Relaxed structures: InAl3B2P6

In InAl3B2P6, every P atom was replaced by As or Sb. Each began in the structure of InAl3B2P6, and the atoms and the lattice relaxed within its symmetry.

InAl3B2P6 (P3m1), relaxed in PBEsol (our DFT code):
{"group": "P3m1", "cell": {"a": 3.657, "c": 18.699}, "sites": [["Al", "1b", "1/3", "2/3", 0.658], ["Al", "1c", "2/3", "1/3", 0.4835], ["Al", "1c", "2/3", "1/3", 0.8326], ["B", "1b", "1/3", "2/3", 0.328], ["B", "1c", "2/3", "1/3", 0.1888], ["In", "1b", "1/3", "2/3", 0.0226], ["P", "1b", "1/3", "2/3", 0.1573], ["P", "1b", "1/3", "2/3", 0.434], ["P", "1b", "1/3", "2/3", 0.7838], ["P", "1c", "2/3", "1/3", 0.2951], ["P", "1c", "2/3", "1/3", 0.6091], ["P", "1c", "2/3", "1/3", 0.9574]]}

InAl3B2P6 (P3m1), relaxed in N12 (VASP):
{"group": "P3m1", "cell": {"a": 3.63, "c": 18.498}, "sites": [["Al", "1b", "1/3", "2/3", 0.6581], ["Al", "1c", "2/3", "1/3", 0.4845], ["Al", "1c", "2/3", "1/3", 0.832], ["B", "1b", "1/3", "2/3", 0.329], ["B", "1c", "2/3", "1/3", 0.1887], ["In", "1b", "1/3", "2/3", 0.021], ["P", "1b", "1/3", "2/3", 0.1564], ["P", "1b", "1/3", "2/3", 0.4354], ["P", "1b", "1/3", "2/3", 0.7835], ["P", "1c", "2/3", "1/3", 0.2955], ["P", "1c", "2/3", "1/3", 0.6097], ["P", "1c", "2/3", "1/3", 0.9562]]}

InAl3B2P6 (P3m1), relaxed in r2SCAN+D4 (our DFT code):
{"group": "P3m1", "cell": {"a": 3.669, "c": 18.669}, "sites": [["Al", "1b", "1/3", "2/3", 0.6582], ["Al", "1c", "2/3", "1/3", 0.4844], ["Al", "1c", "2/3", "1/3", 0.8319], ["B", "1b", "1/3", "2/3", 0.3293], ["B", "1c", "2/3", "1/3", 0.1887], ["In", "1b", "1/3", "2/3", 0.0206], ["P", "1b", "1/3", "2/3", 0.1558], ["P", "1b", "1/3", "2/3", 0.4356], ["P", "1b", "1/3", "2/3", 0.7838], ["P", "1c", "2/3", "1/3", 0.2952], ["P", "1c", "2/3", "1/3", 0.6099], ["P", "1c", "2/3", "1/3", 0.9564]]}

InAl3B2As6 (P3m1), relaxed in PBEsol (our DFT code):
{"group": "P3m1", "cell": {"a": 3.815, "c": 19.404}, "sites": [["Al", "1b", "1/3", "2/3", 0.6582], ["Al", "1c", "2/3", "1/3", 0.4844], ["Al", "1c", "2/3", "1/3", 0.8319], ["As", "1b", "1/3", "2/3", 0.1558], ["As", "1b", "1/3", "2/3", 0.436], ["As", "1b", "1/3", "2/3", 0.784], ["As", "1c", "2/3", "1/3", 0.2955], ["As", "1c", "2/3", "1/3", 0.6101], ["As", "1c", "2/3", "1/3", 0.9569], ["B", "1b", "1/3", "2/3", 0.3284], ["B", "1c", "2/3", "1/3", 0.1876], ["In", "1b", "1/3", "2/3", 0.0211]]}

InAl3B2As6 (P3m1), relaxed in N12 (VASP):
{"group": "P3m1", "cell": {"a": 3.799, "c": 19.258}, "sites": [["Al", "1b", "1/3", "2/3", 0.6581], ["Al", "1c", "2/3", "1/3", 0.4853], ["Al", "1c", "2/3", "1/3", 0.8312], ["As", "1b", "1/3", "2/3", 0.1551], ["As", "1b", "1/3", "2/3", 0.4374], ["As", "1b", "1/3", "2/3", 0.7838], ["As", "1c", "2/3", "1/3", 0.296], ["As", "1c", "2/3", "1/3", 0.6108], ["As", "1c", "2/3", "1/3", 0.956], ["B", "1b", "1/3", "2/3", 0.3291], ["B", "1c", "2/3", "1/3", 0.1875], ["In", "1b", "1/3", "2/3", 0.0196]]}

InAl3B2As6 (P3m1), relaxed in r2SCAN+D4 (our DFT code):
{"group": "P3m1", "cell": {"a": 3.821, "c": 19.357}, "sites": [["Al", "1b", "1/3", "2/3", 0.6585], ["Al", "1c", "2/3", "1/3", 0.4855], ["Al", "1c", "2/3", "1/3", 0.8314], ["As", "1b", "1/3", "2/3", 0.1542], ["As", "1b", "1/3", "2/3", 0.4376], ["As", "1b", "1/3", "2/3", 0.7841], ["As", "1c", "2/3", "1/3", 0.2956], ["As", "1c", "2/3", "1/3", 0.611], ["As", "1c", "2/3", "1/3", 0.956], ["B", "1b", "1/3", "2/3", 0.3298], ["B", "1c", "2/3", "1/3", 0.1874], ["In", "1b", "1/3", "2/3", 0.019]]}

InAl3B2Sb6 (P3m1), relaxed in PBEsol (our DFT code):
{"group": "P3m1", "cell": {"a": 4.133, "c": 21.027}, "sites": [["Al", "1b", "1/3", "2/3", 0.6587], ["Al", "1c", "2/3", "1/3", 0.4843], ["Al", "1c", "2/3", "1/3", 0.8335], ["B", "1b", "1/3", "2/3", 0.3262], ["B", "1c", "2/3", "1/3", 0.1857], ["In", "1b", "1/3", "2/3", 0.022], ["Sb", "1b", "1/3", "2/3", 0.155], ["Sb", "1b", "1/3", "2/3", 0.4356], ["Sb", "1b", "1/3", "2/3", 0.785], ["Sb", "1c", "2/3", "1/3", 0.2949], ["Sb", "1c", "2/3", "1/3", 0.6103], ["Sb", "1c", "2/3", "1/3", 0.959]]}

InAl3B2Sb6 (P3m1), relaxed in N12 (VASP):
{"group": "P3m1", "cell": {"a": 4.124, "c": 20.909}, "sites": [["Al", "1b", "1/3", "2/3", 0.6586], ["Al", "1c", "2/3", "1/3", 0.485], ["Al", "1c", "2/3", "1/3", 0.8324], ["B", "1b", "1/3", "2/3", 0.3272], ["B", "1c", "2/3", "1/3", 0.1857], ["In", "1b", "1/3", "2/3", 0.0205], ["Sb", "1b", "1/3", "2/3", 0.1545], ["Sb", "1b", "1/3", "2/3", 0.4371], ["Sb", "1b", "1/3", "2/3", 0.7848], ["Sb", "1c", "2/3", "1/3", 0.2955], ["Sb", "1c", "2/3", "1/3", 0.611], ["Sb", "1c", "2/3", "1/3", 0.9578]]}

InAl3B2Sb6 (P3m1), relaxed in r2SCAN+D4 (our DFT code):
{"group": "P3m1", "cell": {"a": 4.149, "c": 21.023}, "sites": [["Al", "1b", "1/3", "2/3", 0.659], ["Al", "1c", "2/3", "1/3", 0.4853], ["Al", "1c", "2/3", "1/3", 0.8329], ["B", "1b", "1/3", "2/3", 0.3275], ["B", "1c", "2/3", "1/3", 0.1854], ["In", "1b", "1/3", "2/3", 0.0199], ["Sb", "1b", "1/3", "2/3", 0.1531], ["Sb", "1b", "1/3", "2/3", 0.4373], ["Sb", "1b", "1/3", "2/3", 0.7852], ["Sb", "1c", "2/3", "1/3", 0.2949], ["Sb", "1c", "2/3", "1/3", 0.6113], ["Sb", "1c", "2/3", "1/3", 0.9583]]}

InAl3B2As6 (P3m1), held on the lattice of InAl3B2P6, relaxed in r2SCAN (our DFT code):
{"group": "P3m1", "cell": {"a": 3.683, "c": 18.715}, "sites": [["Al", "1b", "1/3", "2/3", 0.6588], ["Al", "1c", "2/3", "1/3", 0.4857], ["Al", "1c", "2/3", "1/3", 0.8318], ["As", "1b", "1/3", "2/3", 0.1556], ["As", "1b", "1/3", "2/3", 0.4366], ["As", "1b", "1/3", "2/3", 0.7835], ["As", "1c", "2/3", "1/3", 0.2957], ["As", "1c", "2/3", "1/3", 0.6103], ["As", "1c", "2/3", "1/3", 0.9555], ["B", "1b", "1/3", "2/3", 0.3281], ["B", "1c", "2/3", "1/3", 0.1866], ["In", "1b", "1/3", "2/3", 0.0217]]}

InAl3B2As6 (P3m1), held on the lattice of InAl3B2P6, relaxed in PBEsol (our DFT code):
{"group": "P3m1", "cell": {"a": 3.657, "c": 18.701}, "sites": [["Al", "1b", "1/3", "2/3", 0.6585], ["Al", "1c", "2/3", "1/3", 0.4846], ["Al", "1c", "2/3", "1/3", 0.8325], ["As", "1b", "1/3", "2/3", 0.1579], ["As", "1b", "1/3", "2/3", 0.4347], ["As", "1b", "1/3", "2/3", 0.7831], ["As", "1c", "2/3", "1/3", 0.2956], ["As", "1c", "2/3", "1/3", 0.6092], ["As", "1c", "2/3", "1/3", 0.9563], ["B", "1b", "1/3", "2/3", 0.3264], ["B", "1c", "2/3", "1/3", 0.1866], ["In", "1b", "1/3", "2/3", 0.0246]]}

InAl3B2As6 (P3m1), held on the lattice of InAl3B2P6, relaxed in N12 (VASP):
{"group": "P3m1", "cell": {"a": 3.631, "c": 18.5}, "sites": [["Al", "1b", "1/3", "2/3", 0.6583], ["Al", "1c", "2/3", "1/3", 0.4852], ["Al", "1c", "2/3", "1/3", 0.8319], ["As", "1b", "1/3", "2/3", 0.1576], ["As", "1b", "1/3", "2/3", 0.4357], ["As", "1b", "1/3", "2/3", 0.7829], ["As", "1c", "2/3", "1/3", 0.2961], ["As", "1c", "2/3", "1/3", 0.6096], ["As", "1c", "2/3", "1/3", 0.9555], ["B", "1b", "1/3", "2/3", 0.3268], ["B", "1c", "2/3", "1/3", 0.1866], ["In", "1b", "1/3", "2/3", 0.0238]]}

InAl3B2As6 (P3m1), held on the lattice of InAl3B2P6, relaxed in r2SCAN+D4 (our DFT code):
{"group": "P3m1", "cell": {"a": 3.669, "c": 18.669}, "sites": [["Al", "1b", "1/3", "2/3", 0.6588], ["Al", "1c", "2/3", "1/3", 0.4857], ["Al", "1c", "2/3", "1/3", 0.8318], ["As", "1b", "1/3", "2/3", 0.1558], ["As", "1b", "1/3", "2/3", 0.4365], ["As", "1b", "1/3", "2/3", 0.7834], ["As", "1c", "2/3", "1/3", 0.2957], ["As", "1c", "2/3", "1/3", 0.6102], ["As", "1c", "2/3", "1/3", 0.9555], ["B", "1b", "1/3", "2/3", 0.328], ["B", "1c", "2/3", "1/3", 0.1866], ["In", "1b", "1/3", "2/3", 0.0221]]}
